Relaxed structures from a DFT study of Sb on Ca's site in CaF2 (Fm-3m)

They can include metastable forms and reference structures, such as a clean host or a free molecule. Learned potentials proposed many of the starting structures, and made any amorphous part.

A periodic cell (Ca19F40Sb, charge -3), relaxed in r2SCAN:
60
Lattice="-2.7192 5.4383 8.1575 8.1575 5.4383 2.7192 -8.1575 5.4383 -2.7192" pbc="T T T"
Sb -7.78 5.994 -2.127
F -4.094 6.883 -1.259
Ca -2.79 2.695 0.014
Ca -5.501 5.405 -0.031
Ca -2.771 8.206 0.03
Ca -0.068 5.414 0.053
F -1.493 6.727 1.28
F -4.136 4.076 1.364
F -1.427 4.065 1.364
F 3.956 4.122 1.418
F -4.167 6.805 1.361
F 3.878 6.793 1.381
F -6.822 6.852 1.421
F -4.247 9.559 1.388
F 1.327 3.998 1.474
F 1.115 6.626 1.481
F -1.735 9.237 1.696
F 1.933 8.851 2.007
Ca -2.789 5.444 2.684
Ca -5.459 8.151 2.744
Ca -0.077 2.726 2.792
Ca 2.591 5.471 2.753
Ca -0.057 8.206 2.798
Ca -2.775 10.848 2.805
F -9.372 9.298 3.829
F -1.474 6.778 3.938
F -1.463 4.106 4.021
F -4.138 6.766 4.031
F 1.258 4.097 4.148
F 3.959 6.788 4.111
F -6.694 9.515 4.084
F -4.09 9.493 4.129
F -4.049 12.253 4.096
F 1.281 6.815 4.163
F -1.391 12.256 4.21
F 6.508 6.918 4.288
F -1.415 9.565 4.25
F 1.285 9.612 4.278
Ca 2.657 8.189 5.447
Ca -2.747 8.117 5.527
F -8.404 10.918 5.539
Ca -5.45 10.901 5.492
Ca -2.789 13.638 5.485
Ca -0.006 5.449 5.559
Ca -0.064 10.914 5.552
F -0.788 7.372 6.209
F -4.451 7.03 6.558
F -6.618 9.548 6.839
F 4.011 9.532 6.762
F -4.044 9.566 6.817
F -4.101 12.227 6.805
F 1.313 12.276 6.845
F 1.553 6.825 6.856
F 1.317 9.531 6.885
F -1.379 9.646 6.948
F -1.411 12.251 6.937
Ca -0.049 8.103 8.171
Ca 2.636 10.874 8.201
Ca -0.014 13.743 8.181
F 3.854 9.396 9.388

A periodic cell (Ca19F40Sb, charge -4, atomic moments summing to 0.4 μB), relaxed in r2SCAN:
60
Lattice="-2.7192 5.4383 8.1575 8.1575 5.4383 2.7192 -8.1575 5.4383 -2.7192" pbc="T T T"
F -4.051 6.78 -1.312
F -6.671 6.947 -1.203
Ca -2.689 8.194 -0.073
Ca -2.738 2.749 -0.042
Ca -5.472 5.448 -0.022
Ca 0.016 5.362 0.025
F -1.445 6.655 1.152
F -1.383 4.066 1.319
F -4.075 4.179 1.308
F -4.165 6.904 1.305
F 1.338 4.063 1.389
F 3.997 6.811 1.35
F -6.799 6.876 1.409
F -4.293 9.711 1.398
F 3.962 4.207 1.516
F 1.118 6.645 1.502
F -2.093 8.826 2.05
F 2.111 8.816 2.085
Ca -2.735 5.582 2.614
Ca -0.033 2.729 2.744
Ca -0.001 8.242 2.717
Ca -5.48 8.269 2.735
Ca -2.71 10.876 2.652
Ca 2.615 5.578 2.757
F -8.503 8.491 3.061
F -1.468 4.199 3.906
F -4.015 12.284 3.945
F 1.289 4.194 4.041
F -1.343 6.825 3.997
F -4.028 6.896 3.983
F 3.997 6.924 4.051
F -4.034 9.606 4.106
F -6.658 9.705 4.135
F -1.406 12.223 4.08
F 1.29 6.89 4.207
F 6.634 6.948 4.193
F -1.269 9.647 4.235
F 1.324 9.697 4.256
Ca -2.716 13.65 5.347
Ca -2.67 8.2 5.413
Ca -5.329 11.049 5.444
Ca -0.103 5.371 5.501
Ca 2.684 8.275 5.484
Ca 0.004 11.062 5.546
F -4.256 7.036 6.59
F -1.169 7.03 6.638
F 4.12 9.689 6.627
F -6.594 9.633 6.711
F 1.414 6.866 6.826
F -4.007 9.569 6.779
F -3.837 12.143 6.752
F -1.329 9.551 6.852
F 1.309 9.642 6.857
F 1.52 12.28 6.889
F -1.267 12.11 7.077
Sb -2.701 15.403 7.865
Ca 0.053 13.676 8.121
Ca 0.05 8.185 8.208
Ca 2.802 10.81 8.246
F 3.065 8.51 8.474

A periodic cell (Ca19F40Sb, charge -4, atomic moments summing to 0.5 μB), relaxed in r2SCAN:
60
Lattice="-2.7192 5.4383 8.1575 8.1575 5.4383 2.7192 -8.1575 5.4383 -2.7192" pbc="T T T"
F -3.952 6.961 -1.25
Ca -5.447 5.35 -0.154
Ca -2.642 2.575 0.128
Ca -2.674 8.341 0.065
Sb -0.272 11.108 1.024
F -1.461 6.735 1.115
F -1.246 4.14 1.234
F -4.268 9.586 1.24
F -4.071 4.116 1.267
F -4.152 6.777 1.277
F -6.776 6.888 1.283
F 1.449 3.687 1.515
F 0.963 6.441 1.608
F 2.04 8.698 2.011
F -2.255 8.728 2.295
Ca -2.7 5.471 2.576
Ca -5.376 8.191 2.619
Ca 2.588 5.432 2.655
Ca -0.175 2.775 2.831
Ca -0.04 8.235 2.771
Ca -2.772 10.929 2.801
F -4.064 6.793 3.932
F -9.414 9.37 3.87
F 3.928 6.697 3.977
F -1.359 6.787 3.978
F -6.653 9.549 3.966
F 1.237 4.148 4.115
F -1.41 4.242 4.06
F -4.126 9.572 4.054
F -4.134 12.247 4.117
F 1.299 6.884 4.178
F 1.383 9.66 4.23
F -1.288 9.629 4.347
F -1.287 12.245 4.386
F 5.729 7.801 5.176
Ca -2.75 8.165 5.303
Ca 2.802 8.193 5.357
Ca -2.755 13.694 5.36
Ca -0.026 5.506 5.541
Ca -5.492 10.933 5.476
Ca 0.073 10.926 5.585
F -8.101 10.866 5.655
F -4.339 7.078 6.481
F -1.285 7.048 6.561
F -3.88 9.631 6.648
F 4.061 9.614 6.691
F -3.993 12.283 6.708
F 1.481 6.883 6.757
F 1.426 9.499 6.835
F 1.447 12.335 6.757
F -6.413 9.422 6.85
F -1.193 9.613 7.006
F -1.225 12.282 7.046
Ca 0.013 7.999 8.142
Ca -2.725 10.906 8.059
Ca 2.702 10.913 8.149
Ca 0.118 13.861 8.139
F 3.931 9.437 9.307
F 1.181 12.191 9.421
F 1.303 9.571 9.47

A periodic cell (Ca19F40Sb, charge -5), relaxed in r2SCAN:
60
Lattice="-2.7192 5.4383 8.1575 8.1575 5.4383 2.7192 -8.1575 5.4383 -2.7192" pbc="T T T"
F -3.995 4.108 -1.316
F -5.907 7.692 -0.373
Ca -5.51 5.467 -0.072
Ca -2.773 8.119 -0.05
Sb 0.023 0.872 0.029
Ca -2.616 2.686 -0.029
Ca -0.006 5.504 0.03
F -1.415 4.22 1.2
F -3.985 6.648 1.231
F -4.214 3.971 1.282
F -4.184 9.369 1.341
F 4.004 4.118 1.364
F 1.174 4.222 1.437
F 1.343 6.748 1.37
F -1.348 6.752 1.374
F -6.709 6.518 1.629
F 3.972 6.716 1.603
F -1.625 9.219 1.583
F 1.57 9.21 1.658
Ca -2.763 5.267 2.624
Ca -0.042 2.685 2.657
Ca -5.443 8.032 2.739
Ca -2.639 10.891 2.673
Ca 2.604 5.275 2.784
Ca -0.075 8.12 2.796
F -4.22 6.476 3.813
F -9.24 9.209 3.885
F -1.339 4.112 4.017
F -1.602 6.719 4
F 1.207 6.65 4.002
F -3.979 9.404 3.971
F 1.26 3.982 4.243
F 3.813 6.507 4.213
F -6.685 9.357 4.157
F 1.313 9.375 4.209
F -1.378 9.554 4.177
F -3.933 12.081 4.196
F -1.148 12.155 4.222
F 5.865 7.646 4.951
Ca -5.323 10.71 5.42
Ca -2.649 13.553 5.412
Ca -0.095 5.469 5.535
Ca 2.707 8.031 5.456
Ca -2.654 8.143 5.57
Ca 0.039 10.715 5.577
F -4.917 7.649 5.875
F -0.388 7.69 5.94
F -6.685 12.154 6.592
F 1.626 6.494 6.706
F 4.129 9.346 6.709
F -3.901 9.661 6.773
F -4.064 12.191 6.838
F -1.379 12.185 6.843
F 1.496 9.418 6.921
F -1.313 9.661 7.003
F 1.259 12.088 6.965
Ca -0.087 8.138 8.232
Ca 2.787 10.898 8.261
Ca 0.049 13.553 8.253
F 3.874 9.222 9.272

A periodic cell (Ca19F40Sb, charge -1), relaxed in r2SCAN:
60
Lattice="-2.7192 5.4383 8.1575 8.1575 5.4383 2.7192 -8.1575 5.4383 -2.7192" pbc="T T T"
F -6.858 6.984 -1.339
Ca -5.433 5.488 -0.107
Ca -2.742 2.76 -0.022
Ca -2.681 8.258 -0.028
F -1.39 4.148 1.302
F 1.333 4.123 1.322
F -4.108 4.154 1.295
F -6.824 6.845 1.301
F -1.368 6.796 1.336
F 1.303 6.78 1.292
F -4.082 6.855 1.297
F -4.165 9.593 1.298
F -1.552 9.395 1.536
F 1.566 9.268 1.644
Ca -5.444 8.185 2.632
Ca -0.077 2.796 2.703
Ca -2.742 5.502 2.664
Ca 2.67 5.503 2.657
Ca -0.05 8.196 2.723
Ca -2.736 10.929 2.661
F -9.567 9.471 3.87
F 1.307 4.127 4.023
F -1.407 4.155 4.008
F -4.092 6.846 4
F 1.328 6.832 4.032
F 4.025 6.858 4.031
F -6.745 9.522 3.959
F -4.106 9.57 4.021
F -4.149 12.276 4.017
F 6.711 6.939 4.097
F -1.396 9.595 4.128
F 1.315 9.599 4.14
F -1.398 12.292 4.061
F -1.378 6.85 4.152
Ca 0.03 5.455 5.408
Ca -2.793 8.229 5.394
Ca 2.693 8.24 5.36
F -8.329 10.902 5.396
Ca -5.519 10.937 5.38
Ca -0.024 10.942 5.426
Ca -2.807 13.607 5.354
F -4.258 6.939 6.67
F 1.319 6.937 6.677
F -4.064 9.605 6.737
F 4.048 9.573 6.694
F 1.34 12.304 6.75
F -6.678 9.542 6.776
F -1.346 9.458 6.781
F 1.339 9.586 6.801
F -4.092 12.269 6.752
F -1.385 12.266 6.76
F -6.739 12.361 6.8
Sb -2.229 5.764 7.819
Ca -2.73 10.91 8.107
Ca 2.675 10.942 8.107
Ca -0.011 13.706 8.134
Ca 0.045 8.214 8.172
F 3.993 9.528 9.34
F 1.328 9.6 9.496
F 1.276 12.296 9.47

A periodic cell (Ca19F40Sb, charge -3), relaxed in r2SCAN:
60
Lattice="-2.7192 5.4383 8.1575 8.1575 5.4383 2.7192 -8.1575 5.4383 -2.7192" pbc="T T T"
F -6.303 7.342 -0.793
Ca -5.432 5.471 -0.114
Ca -2.75 2.745 -0.019
Ca -2.754 8.249 -0.021
F -4.126 4.132 1.29
F -1.45 4.183 1.256
F 1.23 4.204 1.313
F 3.909 4.16 1.349
F -4.122 6.849 1.301
F -1.414 6.829 1.293
F 1.259 6.824 1.348
F -4.19 9.59 1.325
F 3.955 6.85 1.352
F -6.873 6.782 1.489
F -1.572 9.437 1.497
F 1.517 9.336 1.592
Ca -0.057 2.743 2.692
Ca -2.756 5.52 2.651
Ca 2.597 5.487 2.671
Ca -5.496 8.193 2.652
Ca -0.056 8.236 2.682
Ca -2.756 10.93 2.7
F -8.839 8.867 3.389
F -1.429 4.184 3.872
F 1.295 4.119 4.029
F 3.934 6.831 4.033
F -4.117 6.859 3.975
F -1.379 6.885 4.008
F -6.566 9.613 4.014
F -4.031 9.565 4.029
F -4.102 12.338 4.031
F 1.279 6.849 4.051
F -1.371 9.588 4.113
F 1.315 9.583 4.136
F -1.419 12.265 4.153
F 6.478 7.067 4.311
F -8.38 10.944 5.295
Ca -2.748 8.189 5.39
Ca 2.682 8.234 5.381
Ca -5.429 10.965 5.389
Ca -2.72 13.742 5.424
Ca -0.016 5.436 5.451
Ca -0.053 10.938 5.485
F -4.352 6.957 6.596
F 1.361 6.934 6.686
F -4.069 9.573 6.72
F 4.033 9.613 6.656
F -3.999 12.241 6.744
F -1.345 9.477 6.76
F -6.683 9.551 6.778
F 1.316 9.561 6.803
F -6.614 12.298 6.76
F 1.355 12.311 6.835
F -1.364 12.135 6.903
Sb -2.311 5.974 7.512
Ca -2.763 10.892 8.117
Ca 2.635 10.905 8.109
Ca -0.008 13.745 8.132
Ca -0.045 8.114 8.18
F 3.693 9.292 9.193

A periodic cell (Ca19F40Sb, charge -4, atomic moments summing to 0.4 μB), relaxed in r2SCAN:
60
Lattice="-2.7192 5.4383 8.1575 8.1575 5.4383 2.7192 -8.1575 5.4383 -2.7192" pbc="T T T"
F -4.037 4.056 -1.313
F -5.89 7.674 -0.405
Ca -5.506 5.462 -0.05
Sb 0.046 0.875 0.031
Ca -2.717 2.648 0.005
Ca -0.005 5.502 0.026
Ca -2.747 8.113 -0.027
F -1.389 4.182 1.215
F -4.19 3.983 1.305
F -4.04 6.663 1.308
F -1.385 6.768 1.344
F 4.047 4.065 1.355
F 1.187 4.176 1.4
F 1.314 6.759 1.409
F -4.148 9.392 1.364
F 3.928 6.666 1.514
F -1.533 9.318 1.512
F -6.823 6.587 1.557
F 1.494 9.306 1.56
Ca -2.74 5.261 2.646
Ca -5.442 8.016 2.731
Ca -2.664 10.886 2.679
Ca -0.01 2.646 2.753
Ca 2.621 5.258 2.755
Ca -0.053 8.111 2.771
F -4.09 6.571 3.9
F -1.508 6.665 3.963
F -9.338 9.306 3.965
F -4.005 9.418 3.997
F -1.337 4.057 4.061
F 3.888 6.582 4.092
F 1.289 6.668 4.06
F -6.72 9.386 4.128
F -1.39 9.502 4.133
F -4.015 12.105 4.134
F 1.28 3.997 4.218
F 1.337 9.398 4.173
F -1.238 12.101 4.259
F 5.917 7.614 4.954
Ca -5.342 10.701 5.444
Ca -2.672 13.548 5.438
Ca -0.071 5.461 5.533
Ca 2.708 8.015 5.456
Ca -2.688 8.098 5.47
Ca 0.011 10.699 5.559
F -4.92 7.61 5.941
F -0.429 7.668 5.924
F 4.101 9.379 6.746
F -6.649 12.1 6.682
F 1.541 6.58 6.832
F -3.918 9.619 6.801
F -4.038 12.204 6.797
F 1.47 9.431 6.898
F 1.322 12.11 6.884
F -1.338 12.198 6.869
F -1.35 9.615 6.986
Ca 0.009 8.094 8.201
Ca 2.784 10.886 8.234
Ca 0.024 13.547 8.231
F 3.948 9.318 9.364

A periodic cell (Ca38F78Sb, charge +3), relaxed in r2SCAN:
117
Lattice="-8.1575 5.4383 8.1575 -8.1575 -8.1575 5.4383 8.1575 5.4383 8.1575" pbc="T T T"
Ca -2.855 -0.012 2.843
F -1.381 1.376 3.94
F -1.369 -1.376 3.977
F 1.373 1.398 3.961
F -4.063 -4.07 4.079
F -4.111 -1.378 4.117
F -4.118 1.368 4.12
Ca -5.38 -5.37 5.426
Ca 0.005 0.004 5.392
Ca -2.719 2.731 5.433
Ca 2.72 2.736 5.435
Ca -2.715 -2.725 5.469
Ca -5.468 -0.021 5.451
F -1.359 1.358 6.712
F 1.351 1.361 6.722
F -6.801 -4.197 6.792
F -4.082 -4.066 6.793
F -6.823 -1.359 6.797
F -4.081 -1.356 6.794
F -1.342 -1.355 6.783
F -4.088 1.354 6.798
F -6.803 1.479 6.798
F -4.131 4.055 6.775
F -1.38 4.096 6.795
F 1.415 4.099 6.792
F 4.216 4.083 6.78
F -6.74 4.614 7.001
Ca -5.463 -2.695 8.14
Ca -2.715 0.01 8.117
Ca -0.001 2.748 8.098
Ca -8.155 0.034 8.171
Ca -5.39 2.657 8.164
Ca 2.753 5.44 8.159
Ca -8.173 -5.307 8.255
F -7.372 3.922 9.184
F 6.69 4.697 9.259
F -6.747 6.205 9.318
F 1.36 1.374 9.45
F -4.115 -4.083 9.473
F -9.518 -4.024 9.547
F -6.804 -4.028 9.536
F -9.512 -1.275 9.526
F -6.804 -1.321 9.516
F -4.104 -1.341 9.48
F -4.063 1.356 9.507
F -1.359 1.385 9.461
F -9.52 1.522 9.545
F -4.233 4.079 9.532
F -1.425 4.071 9.497
F 1.365 4.071 9.493
F 4.119 4.058 9.537
F -1.372 -1.341 9.579
F -6.772 1.398 9.562
Ca -2.84 -2.708 10.748
Ca 0.008 0.1 10.756
Ca -0.006 5.385 10.844
Ca -8.158 -2.667 10.907
Ca -10.882 0.021 10.886
Ca -5.436 0.002 10.887
Ca -2.728 2.701 10.866
Ca 2.71 2.715 10.861
Ca -8.139 2.601 11.005
Ca -5.307 5.454 11.008
F -6.776 4.078 12.138
F -12.37 -1.356 12.223
F -4.021 -1.341 12.217
F -1.361 1.21 12.204
F 1.377 1.321 12.194
F -4.086 1.374 12.24
F -1.359 4.001 12.23
F 1.349 4.042 12.232
F -1.362 6.743 12.206
F 1.351 6.749 12.213
F -9.57 -1.352 12.252
F -6.78 -1.353 12.258
F -9.513 1.33 12.296
F -6.789 1.338 12.304
F -4.048 4.062 12.265
F -4.042 6.812 12.283
F -1.375 -1.877 12.38
F 0.906 -1.236 12.535
Ca -0.015 8.031 13.491
Ca -10.914 -2.719 13.592
Sb -0.003 -2.711 13.572
Ca -2.775 0.069 13.595
Ca -5.438 2.713 13.631
Ca -0.002 2.69 13.58
Ca -2.697 5.408 13.613
Ca -8.156 -0.034 13.655
F -0.827 -1.179 14.588
F -1.383 6.822 14.948
F -9.539 -1.378 14.958
F -6.744 -1.378 14.962
F -3.939 -1.353 14.974
F -12.289 -1.333 14.977
F -9.514 1.362 15.025
F -6.804 1.36 15.032
F -4.089 1.36 14.955
F -1.383 1.352 14.97
F -6.815 4.079 14.952
F -4.079 4.08 14.959
F -1.33 4.085 14.955
F -4.091 6.804 14.956
F -0.873 9.403 15.235
Ca -10.872 -0.005 16.315
Ca -5.437 -0.012 16.32
Ca -8.161 2.72 16.348
Ca -2.695 2.757 16.304
Ca -5.44 5.449 16.28
Ca -2.78 8.102 16.312
F -4.047 1.354 17.633
F -4.049 4.1 17.649
F -4.085 6.787 17.67
F -9.536 1.343 17.794
F -6.786 1.328 17.786
F -6.78 4.077 17.765
Ca -5.316 2.713 18.913

A periodic cell (Ca38F78Sb, charge +1), relaxed in r2SCAN:
117
Lattice="-8.1575 5.4383 8.1575 -8.1575 -8.1575 5.4383 8.1575 5.4383 8.1575" pbc="T T T"
F -1.331 -1.328 1.332
Ca -2.751 0.001 2.749
F -4.074 -4.074 4.079
F -4.084 -1.36 4.084
F -1.363 -1.36 4.058
F -4.084 1.358 4.082
F -1.363 1.366 4.055
F 1.363 1.365 4.053
Ca -5.409 -5.407 5.436
Ca -2.715 -2.717 5.446
Ca -5.445 -0.007 5.439
Ca 0 0.002 5.43
Ca -2.72 2.722 5.436
Ca 2.719 2.721 5.437
F -6.831 -6.826 6.769
F -6.794 -4.1 6.798
F -4.077 -4.074 6.8
F -6.807 -1.36 6.798
F -4.079 -1.358 6.796
F -1.353 -1.359 6.797
F -6.795 1.38 6.795
F -4.077 1.355 6.796
F -1.36 1.36 6.782
F 1.358 1.36 6.785
F -6.829 4.108 6.828
F -4.104 4.074 6.793
F -1.368 4.084 6.795
F 1.37 4.085 6.794
F 4.103 4.075 6.795
Ca -2.715 -0.002 8.149
Ca -0.001 2.727 8.142
Ca -8.157 -5.403 8.188
Ca -5.444 -2.711 8.154
Ca -8.158 0.01 8.159
Ca -5.411 2.689 8.157
Ca -2.731 5.438 8.156
Ca 2.73 5.439 8.158
Sb 8.157 5.438 8.156
F -9.515 -4.068 9.52
F -6.798 -4.068 9.521
F -4.084 -4.077 9.511
F -4.083 -1.357 9.512
F -1.363 -1.357 9.536
F -9.516 -1.346 9.519
F -6.797 -1.346 9.517
F -9.52 1.384 9.523
F -6.795 1.385 9.524
F -4.073 1.355 9.514
F -1.36 1.364 9.506
F 1.359 1.364 9.505
F -6.829 4.11 9.49
F -4.104 4.075 9.522
F -1.37 4.076 9.51
F 1.367 4.077 9.511
F 4.103 4.075 9.52
Ca -2.749 -2.719 10.844
Ca -0.001 0.03 10.841
Ca -8.157 -2.705 10.884
Ca -10.877 0.001 10.88
Ca -5.439 0.002 10.879
Ca -8.157 2.689 10.91
Ca -2.72 2.717 10.874
Ca 2.718 2.718 10.874
Ca -5.41 5.438 10.909
Ca -0.001 5.424 10.868
F -12.262 -1.356 12.233
F -9.525 -1.357 12.242
F -6.788 -1.357 12.243
F -4.053 -1.356 12.23
F -1.363 1.333 12.229
F 1.361 1.335 12.23
F -9.517 1.356 12.249
F -6.799 1.356 12.247
F -4.085 1.364 12.239
F -6.796 4.077 12.218
F -4.076 4.076 12.241
F -1.361 4.065 12.236
F 1.357 4.065 12.234
F -4.075 6.796 12.242
F -1.361 6.787 12.232
F 1.356 6.788 12.232
F -1.327 -1.391 12.266
Ca -8.158 -0.008 13.611
Ca -2.75 0.032 13.596
Ca -5.444 2.722 13.604
Ca -0.001 2.71 13.594
Ca -2.715 5.43 13.599
Ca -0.001 8.124 13.567
F -1.327 -1.389 14.923
F -12.262 -1.356 14.958
F -9.528 -1.365 14.959
F -6.79 -1.364 14.958
F -4.054 -1.355 14.959
F -1.363 1.338 14.958
F -9.517 1.359 14.968
F -6.799 1.36 14.971
F -4.081 1.364 14.957
F -6.805 4.078 14.956
F -4.079 4.078 14.958
F -1.352 4.079 14.955
F -4.082 6.793 14.953
F -1.365 6.819 14.954
F -1.328 9.547 14.984
Ca -10.878 -0.002 16.316
Ca -5.439 -0.003 16.317
Ca -8.159 2.718 16.324
Ca -2.713 2.726 16.313
Ca -5.443 5.436 16.307
Ca -2.748 8.127 16.317
F -9.522 1.354 17.699
F -6.795 1.353 17.697
F -4.074 1.361 17.671
F -6.795 4.08 17.696
F -4.075 4.079 17.669
F -4.084 6.793 17.674
Ca -5.409 2.717 19.004
F -6.829 4.048 20.423

A periodic cell (Ca38F78Sb, charge -1), relaxed in r2SCAN:
117
Lattice="-8.1575 5.4383 8.1575 -8.1575 -8.1575 5.4383 8.1575 5.4383 8.1575" pbc="T T T"
F -1.542 -1.555 1.564
Ca -2.69 -0.007 2.702
F -4.064 -4.055 4.099
F -4.078 -1.351 4.09
F -4.078 1.358 4.084
F -1.347 1.354 4.127
F 1.368 1.356 4.088
F -1.346 -1.346 4.167
Ca -5.435 0.007 5.445
Ca -2.704 2.686 5.444
Ca 2.715 2.704 5.444
Ca -5.361 -5.429 5.489
Ca -2.706 -2.695 5.453
Ca 0.013 0.002 5.475
F -4.008 4.021 6.745
F -6.784 -4.045 6.806
F -4.061 -4.048 6.82
F -6.789 -1.355 6.801
F -4.079 -1.355 6.81
F -1.353 -1.357 6.84
F -4.077 1.345 6.816
F -6.79 1.366 6.792
F -1.357 1.357 6.832
F 1.369 1.36 6.828
F -1.355 4.075 6.816
F 1.343 4.068 6.806
F 4.037 4.073 6.805
F -6.82 -6.64 6.879
Ca -8.202 -5.41 8.204
Ca -5.441 -2.719 8.175
Ca -8.148 -0.009 8.152
Ca -2.725 -0.001 8.177
Ca -0.006 2.719 8.175
Ca -5.421 2.768 8.199
F -5.591 5.421 8.176
Ca -2.777 5.441 8.16
Ca 2.699 5.433 8.161
F -9.538 -4.071 9.541
F -6.808 -4.082 9.538
F -4.089 -4.085 9.522
F -9.515 -1.386 9.52
F -6.801 -1.401 9.528
F -4.086 -1.359 9.522
F -1.356 -1.371 9.509
F -9.505 1.289 9.503
F -6.803 1.26 9.501
F -4.076 1.353 9.533
F -1.367 1.354 9.538
F 1.349 1.351 9.541
F -1.329 4.075 9.523
F 1.348 4.066 9.531
F 4.013 4.086 9.511
F -3.932 4.045 9.565
F -6.561 3.773 9.85
Ca -5.413 5.414 10.843
Ca -8.171 -2.724 10.898
Ca -2.747 -2.73 10.894
Ca -10.858 0.015 10.861
Ca -5.454 0.002 10.883
Ca -0.056 -0.007 10.894
Ca -8.179 2.707 10.902
Ca -2.702 2.708 10.907
Ca 2.73 2.718 10.888
Ca -0.006 5.42 10.872
F -9.546 -1.366 12.242
F -6.84 -1.363 12.245
F -4.155 -1.366 12.244
F -12.247 -1.28 12.166
F -1.54 -1.266 12.159
F 1.387 1.26 12.245
F 1.364 4.046 12.242
F -1.372 6.779 12.222
F 1.353 6.775 12.228
F -9.53 1.348 12.258
F -6.8 1.349 12.255
F -4.082 1.362 12.25
F -1.341 1.383 12.268
F -4.074 4.073 12.255
F -1.35 4.081 12.253
F -4.073 6.793 12.255
F -6.799 4.097 12.371
Sb -15.814 -2.436 13.327
Ca -8.172 -0.005 13.605
Ca -2.751 -0.003 13.62
Ca -5.446 2.722 13.611
Ca 0.015 2.713 13.606
Ca -2.73 5.43 13.606
Ca -0.045 8.119 13.573
F 1.331 9.444 14.807
F -1.436 9.45 14.838
F -1.362 6.761 14.947
F -9.512 -1.365 14.958
F -6.817 -1.364 14.961
F -4.12 -1.366 14.961
F -12.167 -1.292 15.013
F -1.44 -1.232 15.035
F -9.508 1.366 14.961
F -6.805 1.354 14.957
F -4.089 1.366 14.971
F -1.358 1.406 14.969
F -4.082 4.082 14.967
F -1.355 4.074 14.954
F -4.08 6.79 14.974
F -6.787 4.078 15.051
Ca -10.861 0.013 16.335
Ca -5.441 -0.012 16.313
Ca -8.145 2.721 16.343
Ca -2.721 2.723 16.313
Ca -5.431 5.443 16.349
Ca -2.687 8.186 16.321
F -9.513 1.362 17.644
F -6.783 1.352 17.649
F -4.069 1.343 17.663
F -4.069 4.067 17.663
F -4.079 6.801 17.692
F -6.771 4.079 17.808
Ca -5.363 2.669 19.044

A periodic cell (Ca38F78Sb, charge -3), relaxed in r2SCAN:
117
Lattice="-8.1575 5.4383 8.1575 -8.1575 -8.1575 5.4383 8.1575 5.4383 8.1575" pbc="T T T"
F -2.346 -2.342 2.322
Ca -2.765 -0.105 2.648
F -4.084 -4.1 4.081
F -4.134 -1.35 4.114
F -4.067 1.345 4.068
F -1.274 -1.257 4.179
F -1.337 1.38 4.151
F 1.375 1.37 4.158
Ca -2.696 -2.696 5.348
Ca -5.461 -5.466 5.429
Ca -5.418 0.008 5.441
Ca -2.714 2.696 5.438
Ca 2.74 2.719 5.444
Ca 0.013 0.031 5.472
F -6.645 3.906 6.603
F -4.063 -4.068 6.775
F -6.792 -4.022 6.808
F -6.758 -1.363 6.789
F -4.046 -1.364 6.788
F -1.358 -1.364 6.79
F -6.788 1.296 6.77
F -4.061 1.342 6.804
F -1.362 1.352 6.839
F 1.377 1.371 6.846
F -4.019 4.075 6.791
F -1.343 4.065 6.8
F 1.321 4.068 6.788
F 3.992 4.061 6.78
F -6.643 -6.634 6.975
Ca -5.417 -2.735 8.136
Ca -8.139 -0.034 8.117
Ca -5.461 2.74 8.15
Ca -8.12 -5.42 8.183
Ca -2.697 -0.033 8.23
Ca -0.007 2.71 8.173
F -1.277 -1.473 9.4
F -9.46 1.215 9.4
F -9.518 -4.083 9.529
F -6.774 -4.073 9.533
F -4.066 -4.071 9.508
F -9.526 -1.41 9.499
F -6.807 -1.402 9.498
F -4.139 -1.376 9.466
F -6.808 1.279 9.473
F 1.332 1.329 9.547
F -4.089 1.37 9.496
F -1.334 1.391 9.497
F -3.999 4.082 9.508
F -1.365 4.081 9.523
F 1.26 4.059 9.53
F 3.809 4.097 9.483
F -6.578 3.851 9.732
Ca -10.872 0.042 10.843
Ca -5.441 0.02 10.85
Ca -8.238 2.754 10.815
Ca -8.174 -2.724 10.861
Ca -2.769 -2.618 10.927
Ca -0.08 -0.045 10.915
Ca -2.712 2.665 10.891
Ca 2.718 2.693 10.893
Ca -5.455 5.429 10.85
Ca -0.016 5.436 10.874
F -2.353 -0.376 11.249
F -12.159 -1.373 12.23
F -9.524 -1.368 12.21
F -6.898 -1.349 12.206
F -9.493 1.321 12.233
F -6.828 1.385 12.189
F -4.144 1.41 12.242
F -4.063 4.092 12.233
F -1.367 4.12 12.237
F 1.351 4.116 12.234
F -4.071 6.812 12.23
F -1.363 6.794 12.198
F 1.381 6.787 12.203
F -4.347 -1.387 12.253
F 1.357 1.435 12.269
F -1.29 1.493 12.327
F -6.797 4.114 12.299
Ca -2.768 -0.052 13.489
Ca -10.866 -2.723 13.585
Ca -5.508 -2.721 13.589
Sb -1.005 -2.721 13.581
Ca -8.168 0.003 13.557
Ca -5.456 2.741 13.56
Ca 0.019 2.747 13.618
Ca -2.721 5.458 13.594
Ca 0.035 8.132 13.55
F -1.505 9.279 14.69
F -12.176 -1.367 14.941
F -9.502 -1.353 14.936
F -6.841 -1.355 14.944
F -6.785 1.342 14.887
F -9.523 1.358 14.892
F -4.083 1.365 14.926
F -6.789 4.077 14.944
F -4.084 4.077 14.945
F -1.369 4.076 14.946
F -1.339 6.735 14.914
F -4.163 -1.349 14.958
F -1.344 1.416 14.975
F -4.08 6.787 14.963
F -1.5 -1.126 15.193
Ca -10.875 0.016 16.295
Ca -5.419 -0.008 16.286
Ca -8.143 2.68 16.261
Ca -2.724 2.693 16.295
Ca -5.455 5.409 16.332
Ca -2.767 8.205 16.403
F -9.492 1.329 17.576
F -6.781 1.341 17.572
F -6.8 4.035 17.592
F -4.072 1.337 17.663
F -4.067 4.057 17.657
F -4.147 6.744 17.652
Ca -5.457 2.72 19.041
F -6.576 4.304 20.154
